Relaxed structures: Ba2TiNbS6

In Ba2TiNbS6, every S atom was replaced by O, Se or Te. Each began in the structure of Ba2TiNbS6, and the atoms and the lattice relaxed within its symmetry.

Ba2TiNbSe6 (P-3m1), held on the lattice of Ba2TiNbS6, relaxed in PBEsol (VASP):
{"group": "P-3m1", "cell": {"a": 6.742, "c": 5.685}, "sites": [["Ba", "2d", "1/3", "2/3", 0.7455], ["Nb", "1b", 0, 0, 0.5], ["Se", "6i", 0.179, 0.358, 0.2451], ["Ti", "1a", 0, 0, 0]]}
